Relaxed structures: Hf2Zr5N7

Biaxial strain was applied to Hf2Zr5N7 in the (0001) plane. Positive strain is tensile. Indices refer to the conventional cell of the ordered crystal (R-3m). On the cubic axes of the simpler crystal in which Zr and Hf aren't told apart, (0001) is of the type {111}. The atoms and the rest of the lattice relaxed, so that the only stress is the imposed one.

Hf2Zr5N7 (R-3m), -0.75% biaxial strain in the (0001) plane, relaxed in PBE (VASP):
{"group": "R-3m", "cell": {"a": 3.214, "c": 55.861}, "sites": [["Hf", "6c", 0, 0, 0.357], ["N", "3a", 0, 0, 0], ["N", "6c", 0, 0, 0.1427], ["N", "6c", 0, 0, 0.2872], ["N", "6c", 0, 0, 0.4282], ["Zr", "3b", 0, 0, 0.5], ["Zr", "6c", 0, 0, 0.0709], ["Zr", "6c", 0, 0, 0.2146]]}

Hf2Zr5N7 (R-3m), -1.5% biaxial strain in the (0001) plane, relaxed in PBE (VASP):
{"group": "R-3m", "cell": {"a": 3.19, "c": 56.223}, "sites": [["Hf", "6c", 0, 0, 0.357], ["N", "3a", 0, 0, 0], ["N", "6c", 0, 0, 0.1427], ["N", "6c", 0, 0, 0.2872], ["N", "6c", 0, 0, 0.4282], ["Zr", "3b", 0, 0, 0.5], ["Zr", "6c", 0, 0, 0.0709], ["Zr", "6c", 0, 0, 0.2146]]}

Hf2Zr5N7 (R-3m), -2.25% biaxial strain in the (0001) plane, relaxed in PBE (VASP):
{"group": "R-3m", "cell": {"a": 3.166, "c": 56.588}, "sites": [["Hf", "6c", 0, 0, 0.357], ["N", "3a", 0, 0, 0], ["N", "6c", 0, 0, 0.1427], ["N", "6c", 0, 0, 0.2872], ["N", "6c", 0, 0, 0.4282], ["Zr", "3b", 0, 0, 0.5], ["Zr", "6c", 0, 0, 0.0709], ["Zr", "6c", 0, 0, 0.2146]]}

Hf2Zr5N7 (R-3m), -2.25% biaxial strain in the (0001) plane, other dimensions held, relaxed in PBE (VASP):
{"group": "R-3m", "cell": {"a": 3.166, "c": 55.506}, "sites": [["Hf", "6c", 0, 0, 0.357], ["N", "3a", 0, 0, 0], ["N", "6c", 0, 0, 0.1427], ["N", "6c", 0, 0, 0.2871], ["N", "6c", 0, 0, 0.4282], ["Zr", "3b", 0, 0, 0.5], ["Zr", "6c", 0, 0, 0.0709], ["Zr", "6c", 0, 0, 0.2146]]}
